Relaxed structures: Ge5Si3

In Ge5Si3, one Ge atom in 20 (site 3 of 4) was replaced by Ga, Sb or Pb. All runs used one cell of 32 atoms, in which the atoms and the lattice relaxed.

Ge5Si3 (Amm2), relaxed in r2SCAN+rVV10:
{"group": "Amm2", "cell": {"a": 3.94, "b": 7.865, "c": 11.112}, "sites": [["Ge", "2a", 0, 0, 0.5027], ["Ge", "2b", 0.5, 0, 0.375], ["Ge", "2b", 0.5, 0, 0.8779], ["Ge", "4e", 0.5, 0.2499, 0.7471], ["Si", "2a", 0, 0, 0.0025], ["Si", "4d", 0, 0.2473, 0.1238]]}

Ge5Si3 (Amm2), relaxed in HSE06:
{"group": "Amm2", "cell": {"a": 3.95, "b": 7.895, "c": 11.172}, "sites": [["Ge", "2a", 0, 0, 0.5028], ["Ge", "2b", 0.5, 0, 0.375], ["Ge", "2b", 0.5, 0, 0.8779], ["Ge", "4e", 0.5, 0.25, 0.7471], ["Si", "2a", 0, 0, 0.0026], ["Si", "4d", 0, 0.2471, 0.1237]]}

Ga substituting for Ge (site 3 of 4) in Ge5Si3 (Amm2), 1 in 20, relaxed in r2SCAN:
{"group": "Cmm2", "cell": {"a": 7.893, "b": 15.799, "c": 11.144}, "sites": [["Ga", "2a", 0, 0, 0.4936], ["Ge", "2b", 0, 0.5, 0.4989], ["Ge", "4c", 0.25, 0.25, 0.1254], ["Ge", "4c", 0.25, 0.25, 0.6218], ["Ge", "4d", 0.2467, 0, 0.6239], ["Ge", "4d", 0.2495, 0, 0.1235], ["Ge", "4e", 0, 0.2493, 0.9971], ["Ge", "8f", 0.2488, 0.3757, 0.752], ["Ge", "8f", 0.2493, 0.1255, 0.2533], ["Si", "2a", 0, 0, 0.9974], ["Si", "2b", 0, 0.5, 0.9982], ["Si", "4e", 0, 0.1234, 0.8755], ["Si", "4e", 0, 0.1269, 0.3774], ["Si", "4e", 0, 0.2507, 0.4962], ["Si", "4e", 0, 0.3746, 0.377], ["Si", "4e", 0, 0.3759, 0.8774]]}

Ga substituting for Ge (site 3 of 4) in Ge5Si3 (Amm2), 1 in 20, relaxed in PBEsol:
{"group": "Cmm2", "cell": {"a": 7.89, "b": 15.786, "c": 11.127}, "sites": [["Ga", "2a", 0, 0, 0.4934], ["Ge", "2b", 0, 0.5, 0.4993], ["Ge", "4c", 0.25, 0.25, 0.1253], ["Ge", "4c", 0.25, 0.25, 0.6218], ["Ge", "4d", 0.246, 0, 0.6235], ["Ge", "4d", 0.2495, 0, 0.1235], ["Ge", "4e", 0, 0.2492, 0.9969], ["Ge", "8f", 0.2487, 0.3757, 0.752], ["Ge", "8f", 0.2493, 0.1255, 0.2535], ["Si", "2a", 0, 0, 0.9972], ["Si", "2b", 0, 0.5, 0.9981], ["Si", "4e", 0, 0.1233, 0.8754], ["Si", "4e", 0, 0.127, 0.3777], ["Si", "4e", 0, 0.2508, 0.4961], ["Si", "4e", 0, 0.3747, 0.3772], ["Si", "4e", 0, 0.376, 0.8774]]}

Ga substituting for Ge (site 3 of 4) in Ge5Si3 (Amm2), 1 in 20, relaxed in r2SCAN+rVV10:
{"group": "Cmm2", "cell": {"a": 7.873, "b": 15.758, "c": 11.111}, "sites": [["Ga", "2a", 0, 0, 0.4937], ["Ge", "2b", 0, 0.5, 0.499], ["Ge", "4c", 0.25, 0.25, 0.1254], ["Ge", "4c", 0.25, 0.25, 0.6219], ["Ge", "4d", 0.2466, 0, 0.6238], ["Ge", "4d", 0.2495, 0, 0.1236], ["Ge", "4e", 0, 0.2493, 0.9971], ["Ge", "8f", 0.2487, 0.3756, 0.7519], ["Ge", "8f", 0.2493, 0.1255, 0.2533], ["Si", "2a", 0, 0, 0.9974], ["Si", "2b", 0, 0.5, 0.9983], ["Si", "4e", 0, 0.1234, 0.8754], ["Si", "4e", 0, 0.1269, 0.3774], ["Si", "4e", 0, 0.2507, 0.4963], ["Si", "4e", 0, 0.3746, 0.377], ["Si", "4e", 0, 0.3759, 0.8774]]}

Sb substituting for Ge (site 3 of 4) in Ge5Si3 (Amm2), 1 in 20, relaxed in r2SCAN:
{"group": "Cmm2", "cell": {"a": 7.928, "b": 15.836, "c": 11.212}, "sites": [["Ge", "2b", 0, 0.5, 0.494], ["Ge", "4c", 0.25, 0.25, 0.1231], ["Ge", "4c", 0.25, 0.25, 0.6214], ["Ge", "4d", 0.2335, 0.5, 0.6346], ["Ge", "4d", 0.2498, 0, 0.121], ["Ge", "4e", 0, 0.2489, 0.9969], ["Ge", "8f", 0.247, 0.3745, 0.2506], ["Ge", "8f", 0.249, 0.3729, 0.7561], ["Sb", "2a", 0, 0, 0.4975], ["Si", "2a", 0, 0, 0.9969], ["Si", "2b", 0, 0.5, 0.9971], ["Si", "4e", 0, 0.1229, 0.8767], ["Si", "4e", 0, 0.1349, 0.3675], ["Si", "4e", 0, 0.2517, 0.4979], ["Si", "4e", 0, 0.3732, 0.3759], ["Si", "4e", 0, 0.3757, 0.8786]]}

Sb substituting for Ge (site 3 of 4) in Ge5Si3 (Amm2), 1 in 20, relaxed in PBEsol:
{"group": "Cmm2", "cell": {"a": 7.931, "b": 15.823, "c": 11.182}, "sites": [["Ge", "2b", 0, 0.5, 0.4935], ["Ge", "4c", 0.25, 0.25, 0.1232], ["Ge", "4c", 0.25, 0.25, 0.6211], ["Ge", "4d", 0.2329, 0.5, 0.6347], ["Ge", "4d", 0.2498, 0, 0.1206], ["Ge", "4e", 0, 0.2488, 0.997], ["Ge", "8f", 0.2468, 0.3747, 0.2508], ["Ge", "8f", 0.249, 0.3727, 0.7562], ["Sb", "2a", 0, 0, 0.4979], ["Si", "2a", 0, 0, 0.9968], ["Si", "2b", 0, 0.5, 0.9969], ["Si", "4e", 0, 0.1228, 0.8766], ["Si", "4e", 0, 0.1348, 0.3676], ["Si", "4e", 0, 0.2516, 0.498], ["Si", "4e", 0, 0.373, 0.376], ["Si", "4e", 0, 0.3757, 0.8786]]}

Sb substituting for Ge (site 3 of 4) in Ge5Si3 (Amm2), 1 in 20, relaxed in r2SCAN+rVV10:
{"group": "Cmm2", "cell": {"a": 7.907, "b": 15.795, "c": 11.178}, "sites": [["Ge", "2b", 0, 0.5, 0.4938], ["Ge", "4c", 0.25, 0.25, 0.1231], ["Ge", "4c", 0.25, 0.25, 0.6215], ["Ge", "4d", 0.2334, 0.5, 0.6346], ["Ge", "4d", 0.2498, 0, 0.1211], ["Ge", "4e", 0, 0.2488, 0.9969], ["Ge", "8f", 0.2469, 0.3745, 0.2506], ["Ge", "8f", 0.2489, 0.3729, 0.756], ["Sb", "2a", 0, 0, 0.4975], ["Si", "2a", 0, 0, 0.9971], ["Si", "2b", 0, 0.5, 0.9972], ["Si", "4e", 0, 0.1228, 0.8766], ["Si", "4e", 0, 0.1349, 0.3675], ["Si", "4e", 0, 0.2517, 0.4981], ["Si", "4e", 0, 0.3732, 0.376], ["Si", "4e", 0, 0.3757, 0.8787]]}

Sb substituting for Ge (site 3 of 4) in Ge5Si3 (Amm2), 1 in 20, relaxed in HSE06:
{"group": "Cmm2", "cell": {"a": 7.915, "b": 15.848, "c": 11.251}, "sites": [["Ge", "2b", 0, 0.5, 0.4937], ["Ge", "4c", 0.25, 0.25, 0.1235], ["Ge", "4c", 0.25, 0.25, 0.6214], ["Ge", "4d", 0.2336, 0.5, 0.6345], ["Ge", "4d", 0.2499, 0, 0.1209], ["Ge", "4e", 0, 0.2489, 0.9968], ["Ge", "8f", 0.2469, 0.3745, 0.2507], ["Ge", "8f", 0.249, 0.373, 0.7559], ["Sb", "2a", 0, 0, 0.4974], ["Si", "2a", 0, 0, 0.9967], ["Si", "2b", 0, 0.5, 0.9966], ["Si", "4e", 0, 0.1228, 0.8769], ["Si", "4e", 0, 0.1346, 0.368], ["Si", "4e", 0, 0.2516, 0.4976], ["Si", "4e", 0, 0.373, 0.3762], ["Si", "4e", 0, 0.3758, 0.8786]]}

Pb substituting for Ge (site 3 of 4) in Ge5Si3 (Amm2), 1 in 20, relaxed in r2SCAN:
{"group": "Cmm2", "cell": {"a": 7.952, "b": 15.886, "c": 11.219}, "sites": [["Ge", "2b", 0, 0.5, 0.4981], ["Ge", "4c", 0.25, 0.25, 0.122], ["Ge", "4c", 0.25, 0.25, 0.6219], ["Ge", "4d", 0.2351, 0.5, 0.6342], ["Ge", "4d", 0.2494, 0, 0.1223], ["Ge", "4e", 0, 0.2475, 0.9969], ["Ge", "8f", 0.2468, 0.3737, 0.7556], ["Ge", "8f", 0.247, 0.3735, 0.2503], ["Pb", "2a", 0, 0, 0.4962], ["Si", "2a", 0, 0, 0.997], ["Si", "2b", 0, 0.5, 0.9983], ["Si", "4e", 0, 0.1228, 0.8751], ["Si", "4e", 0, 0.1359, 0.3667], ["Si", "4e", 0, 0.2525, 0.4972], ["Si", "4e", 0, 0.3743, 0.8801], ["Si", "4e", 0, 0.3749, 0.377]]}

Pb substituting for Ge (site 3 of 4) in Ge5Si3 (Amm2), 1 in 20, relaxed in PBEsol:
{"group": "Cmm2", "cell": {"a": 7.949, "b": 15.87, "c": 11.202}, "sites": [["Ge", "2b", 0, 0.5, 0.4979], ["Ge", "4c", 0.25, 0.25, 0.1219], ["Ge", "4c", 0.25, 0.25, 0.6217], ["Ge", "4d", 0.2349, 0.5, 0.6343], ["Ge", "4d", 0.2494, 0, 0.1221], ["Ge", "4e", 0, 0.2472, 0.9968], ["Ge", "8f", 0.2467, 0.3735, 0.2504], ["Ge", "8f", 0.2467, 0.3736, 0.7558], ["Pb", "2a", 0, 0, 0.496], ["Si", "2a", 0, 0, 0.9969], ["Si", "2b", 0, 0.5, 0.9983], ["Si", "4e", 0, 0.1226, 0.8749], ["Si", "4e", 0, 0.1361, 0.3665], ["Si", "4e", 0, 0.2525, 0.4972], ["Si", "4e", 0, 0.3743, 0.8804], ["Si", "4e", 0, 0.3749, 0.3772]]}

Pb substituting for Ge (site 3 of 4) in Ge5Si3 (Amm2), 1 in 20, relaxed in r2SCAN+rVV10:
{"group": "Cmm2", "cell": {"a": 7.931, "b": 15.841, "c": 11.186}, "sites": [["Ge", "2b", 0, 0.5, 0.4981], ["Ge", "4c", 0.25, 0.25, 0.122], ["Ge", "4c", 0.25, 0.25, 0.6219], ["Ge", "4d", 0.235, 0.5, 0.6343], ["Ge", "4d", 0.2494, 0, 0.1223], ["Ge", "4e", 0, 0.2474, 0.9969], ["Ge", "8f", 0.2468, 0.3737, 0.7556], ["Ge", "8f", 0.2469, 0.3735, 0.2502], ["Pb", "2a", 0, 0, 0.4962], ["Si", "2a", 0, 0, 0.9971], ["Si", "2b", 0, 0.5, 0.9984], ["Si", "4e", 0, 0.1228, 0.8749], ["Si", "4e", 0, 0.1359, 0.3666], ["Si", "4e", 0, 0.2525, 0.4973], ["Si", "4e", 0, 0.3743, 0.8802], ["Si", "4e", 0, 0.3749, 0.3771]]}

Pb substituting for Ge (site 3 of 4) in Ge5Si3 (Amm2), 1 in 20, relaxed in HSE06:
{"group": "Cmm2", "cell": {"a": 7.95, "b": 15.9, "c": 11.244}, "sites": [["Ge", "2b", 0, 0.5, 0.4978], ["Ge", "4c", 0.25, 0.25, 0.1222], ["Ge", "4c", 0.25, 0.25, 0.6219], ["Ge", "4d", 0.2354, 0.5, 0.6339], ["Ge", "4d", 0.2495, 0, 0.1223], ["Ge", "4e", 0, 0.2476, 0.9969], ["Ge", "8f", 0.2469, 0.3737, 0.7555], ["Ge", "8f", 0.2471, 0.3736, 0.2503], ["Pb", "2a", 0, 0, 0.4964], ["Si", "2a", 0, 0, 0.997], ["Si", "2b", 0, 0.5, 0.9982], ["Si", "4e", 0, 0.1227, 0.8752], ["Si", "4e", 0, 0.1355, 0.3672], ["Si", "4e", 0, 0.2524, 0.4971], ["Si", "4e", 0, 0.3745, 0.8801], ["Si", "4e", 0, 0.3747, 0.377]]}
